Relaxed structures: In3Se2S

One point defect at a time was put into In3Se2S: Se-on-S antisite (site 2 of 2); In vacancy (site 1 of 6). The perfect cell has 36 atoms. Its lattice was held, and the atoms relaxed.

A neutral Se-on-S antisite (site 2 of 2) in In3Se2S (P3m1), 36-atom cell, relaxed in r2SCAN+D3(BJ):
{"group": "P31m", "cell": {"a": 6.883, "c": 24.955}, "sites": [["In", "1a", 0, 0, 0.5546], ["In", "1a", 0, 0, 0.666], ["In", "2b", "1/3", "2/3", 0.5547], ["In", "2b", "1/3", "2/3", 0.6661], ["In", "3c", 0, 0.3352, 0.8939], ["In", "3c", 0, 0.3393, 0.0054], ["In", "3c", 0, 0.6668, 0.3269], ["In", "3c", 0, 0.667, 0.2153], ["S", "2b", "1/3", "2/3", 0.0504], ["S", "3c", 0, 0.3339, 0.1711], ["Se", "1a", 0, 0, 0.0553], ["Se", "1a", 0, 0, 0.8431], ["Se", "2b", "1/3", "2/3", 0.8418], ["Se", "3c", 0, 0.3334, 0.3786], ["Se", "3c", 0, 0.6666, 0.503], ["Se", "3c", 0, 0.6668, 0.7177]]}

A neutral Se-on-S antisite (site 2 of 2) in In3Se2S (P3m1), 36-atom cell, relaxed in rVV10:
{"group": "P31m", "cell": {"a": 7.035, "c": 24.737}, "sites": [["In", "1a", 0, 0, 0.5531], ["In", "1a", 0, 0, 0.6675], ["In", "2b", "1/3", "2/3", 0.5531], ["In", "2b", "1/3", "2/3", 0.6675], ["In", "3c", 0, 0.3353, 0.8926], ["In", "3c", 0, 0.3397, 0.0071], ["In", "3c", 0, 0.6669, 0.3282], ["In", "3c", 0, 0.6669, 0.2136], ["S", "2b", "1/3", "2/3", 0.053], ["S", "3c", 0, 0.3339, 0.1686], ["Se", "1a", 0, 0, 0.058], ["Se", "1a", 0, 0, 0.8406], ["Se", "2b", "1/3", "2/3", 0.8392], ["Se", "3c", 0, 0.3335, 0.3812], ["Se", "3c", 0, 0.6666, 0.5002], ["Se", "3c", 0, 0.6668, 0.7205]]}

A neutral Se-on-S antisite (site 2 of 2) in In3Se2S (P3m1), 36-atom cell, relaxed in r2SCAN+D3(BJ)-ATM:
{"group": "P31m", "cell": {"a": 6.89, "c": 25.071}, "sites": [["In", "1a", 0, 0, 0.3342], ["In", "1a", 0, 0, 0.4452], ["In", "2b", "1/3", "2/3", 0.3341], ["In", "2b", "1/3", "2/3", 0.4451], ["In", "3c", 0, 0.3351, 0.1059], ["In", "3c", 0, 0.3392, 0.9947], ["In", "3c", 0, 0.6668, 0.6732], ["In", "3c", 0, 0.6669, 0.7845], ["S", "2b", "1/3", "2/3", 0.95], ["S", "3c", 0, 0.3339, 0.8285], ["Se", "1a", 0, 0, 0.1565], ["Se", "1a", 0, 0, 0.9451], ["Se", "2b", "1/3", "2/3", 0.1577], ["Se", "3c", 0, 0.3334, 0.6219], ["Se", "3c", 0, 0.6666, 0.4965], ["Se", "3c", 0, 0.6668, 0.2828]]}

A neutral In vacancy (site 1 of 6) in In3Se2S (P3m1), 36-atom cell, spin-polarized, relaxed in r2SCAN+D3(BJ):
{"group": "P31m", "cell": {"a": 6.883, "c": 24.955}, "sites": [["In", "1a", 0, 0, 0.053], ["In", "2b", "1/3", "2/3", 0.8784], ["In", "2b", "1/3", "2/3", 0.9929], ["In", "3c", 0, 0.331, 0.3237], ["In", "3c", 0, 0.3392, 0.2115], ["In", "3c", 0, 0.6666, 0.6702], ["In", "3c", 0, 0.6668, 0.5583], ["S", "1a", 0, 0, 0.1662], ["S", "2b", "1/3", "2/3", 0.1665], ["S", "3c", 0, 0.6468, 0.048], ["Se", "1a", 0, 0, 0.376], ["Se", "2b", "1/3", "2/3", 0.3746], ["Se", "3c", 0, 0.3335, 0.5058], ["Se", "3c", 0, 0.3335, 0.7215], ["Se", "3c", 0, 0.7111, 0.8499]]}

A neutral In vacancy (site 1 of 6) in In3Se2S (P3m1), 36-atom cell, spin-polarized, relaxed in rVV10:
{"group": "P31m", "cell": {"a": 7.035, "c": 24.737}, "sites": [["In", "1a", 0, 0, 0.053], ["In", "2b", "1/3", "2/3", 0.8759], ["In", "2b", "1/3", "2/3", 0.9933], ["In", "3c", 0, 0.3326, 0.3265], ["In", "3c", 0, 0.3424, 0.2114], ["In", "3c", 0, 0.6664, 0.6709], ["In", "3c", 0, 0.6667, 0.556], ["S", "1a", 0, 0, 0.1672], ["S", "2b", "1/3", "2/3", 0.1646], ["S", "3c", 0, 0.6471, 0.0496], ["Se", "1a", 0, 0, 0.3795], ["Se", "2b", "1/3", "2/3", 0.3792], ["Se", "3c", 0, 0.3333, 0.7236], ["Se", "3c", 0, 0.3334, 0.5022], ["Se", "3c", 0, 0.7135, 0.8467]]}

A neutral In vacancy (site 1 of 6) in In3Se2S (P3m1), 36-atom cell, spin-polarized, relaxed in r2SCAN+D3(BJ)-ATM:
{"group": "P31m", "cell": {"a": 6.89, "c": 25.071}, "sites": [["In", "1a", 0, 0, 0.947], ["In", "2b", "1/3", "2/3", 0.0069], ["In", "2b", "1/3", "2/3", 0.121], ["In", "3c", 0, 0.3309, 0.6769], ["In", "3c", 0, 0.3389, 0.7887], ["In", "3c", 0, 0.6666, 0.3299], ["In", "3c", 0, 0.6668, 0.4414], ["S", "1a", 0, 0, 0.8339], ["S", "2b", "1/3", "2/3", 0.8334], ["S", "3c", 0, 0.6471, 0.952], ["Se", "1a", 0, 0, 0.6248], ["Se", "2b", "1/3", "2/3", 0.6263], ["Se", "3c", 0, 0.3335, 0.4936], ["Se", "3c", 0, 0.3335, 0.2789], ["Se", "3c", 0, 0.7106, 0.1495]]}
